Relaxed structures: VMoO5

In VMoO5, a fraction x of the Mo atoms was replaced by W. Every composition used one cell of 14 atoms with 2 of these sites, and the atoms and the lattice relaxed.

VMoO5 (P4/n), spin-polarized, relaxed in BEEF-vdW (VASP) (doubtful: it relaxed to a cell whose proportions differ from the given one's by over 8%):
{"group": "P4/n", "origin": 2, "cell": {"a": 6.681, "c": 4.756}, "sites": [["Mo", "2a", 0.25, 0.75, 0], ["O", "2c", 0.25, 0.25, 0.3375], ["O", "8g", 0.0351, 0.7253, 0.2178], ["V", "2c", 0.25, 0.25, 0.6746]]}

VMoO5 (P4/n), spin-polarized, relaxed in r2SCAN+D3(BJ)-ATM (our DFT code):
{"group": "P4/n", "origin": 2, "cell": {"a": 6.546, "c": 4.233}, "sites": [["Mo", "2a", 0.25, 0.75, 0], ["O", "2c", 0.25, 0.25, 0.2801], ["O", "8g", 0.0359, 0.6966, 0.2395], ["V", "2c", 0.25, 0.25, 0.6577]]}

VMoO5 (P4/n), spin-polarized, relaxed in HSE06+D3(BJ) (our DFT code):
{"group": "P4/n", "origin": 2, "cell": {"a": 6.531, "c": 4.256}, "sites": [["Mo", "2a", 0.25, 0.75, 0], ["O", "2c", 0.25, 0.25, 0.2869], ["O", "8g", 0.0368, 0.7008, 0.236], ["V", "2c", 0.25, 0.25, 0.6578]]}

V2MoWO10 (P-4), spin-polarized, not the ground state, relaxed in r2SCAN+D3(BJ) (our DFT code) (doubtful: two programs disagree under rVV10):
{"group": "P-4", "cell": {"a": 6.55, "c": 4.23}, "sites": [["Mo", "1a", 0, 0, 0], ["O", "2g", 0, 0.5, 0.2777], ["O", "4h", 0.0535, 0.7859, 0.7604], ["O", "4h", 0.2854, 0.4462, 0.7585], ["V", "2g", 0, 0.5, 0.6555], ["W", "1c", 0.5, 0.5, 0]]}

V2MoWO10 (P-4), spin-polarized, not the ground state, relaxed in rVV10 (our DFT code) (doubtful: two programs disagree under rVV10):
{"group": "P-4", "cell": {"a": 6.63, "c": 4.282}, "sites": [["Mo", "1a", 0, 0, 0], ["O", "2g", 0, 0.5, 0.2765], ["O", "4h", 0.0499, 0.7852, 0.7591], ["O", "4h", 0.2849, 0.4495, 0.757], ["V", "2g", 0, 0.5, 0.6545], ["W", "1c", 0.5, 0.5, 0]]}

V2MoWO10 (P-4), spin-polarized, not the ground state, relaxed in r2SCAN+D3(BJ)-ATM (our DFT code):
{"group": "P-4", "cell": {"a": 6.561, "c": 4.254}, "sites": [["Mo", "1a", 0, 0, 0], ["O", "2g", 0, 0.5, 0.2807], ["O", "4h", 0.0512, 0.7858, 0.7615], ["O", "4h", 0.2853, 0.4485, 0.7596], ["V", "2g", 0, 0.5, 0.6564], ["W", "1c", 0.5, 0.5, 0]]}

V2MoWO10 (P-4), spin-polarized, not the ground state, relaxed in HSE06+D3(BJ) (our DFT code):
{"group": "P-4", "cell": {"a": 6.547, "c": 4.278}, "sites": [["Mo", "1a", 0, 0, 0], ["O", "2g", 0, 0.5, 0.2874], ["O", "4h", 0.0468, 0.7867, 0.7651], ["O", "4h", 0.2854, 0.4528, 0.7623], ["V", "2g", 0, 0.5, 0.6563], ["W", "1c", 0.5, 0.5, 0]]}

VWO5 (P4/n), spin-polarized, relaxed in rVV10 (our DFT code) (doubtful: two programs disagree under rVV10):
{"group": "P4/n", "origin": 2, "cell": {"a": 6.649, "c": 4.299}, "sites": [["O", "2c", 0.25, 0.25, 0.2766], ["O", "8g", 0.0347, 0.7023, 0.242], ["V", "2c", 0.25, 0.25, 0.6531], ["W", "2a", 0.25, 0.75, 0]]}

VWO5 (P4/n), spin-polarized, relaxed in r2SCAN+D3(BJ)-ATM (our DFT code):
{"group": "P4/n", "origin": 2, "cell": {"a": 6.575, "c": 4.274}, "sites": [["O", "2c", 0.25, 0.25, 0.2813], ["O", "8g", 0.0352, 0.7009, 0.2394], ["V", "2c", 0.25, 0.25, 0.6551], ["W", "2a", 0.25, 0.75, 0]]}

VWO5 (P4/n), spin-polarized, relaxed in HSE06+D3(BJ) (our DFT code):
{"group": "P4/n", "origin": 2, "cell": {"a": 6.563, "c": 4.299}, "sites": [["O", "2c", 0.25, 0.25, 0.2878], ["O", "8g", 0.0354, 0.705, 0.2367], ["V", "2c", 0.25, 0.25, 0.655], ["W", "2a", 0.25, 0.75, 0]]}
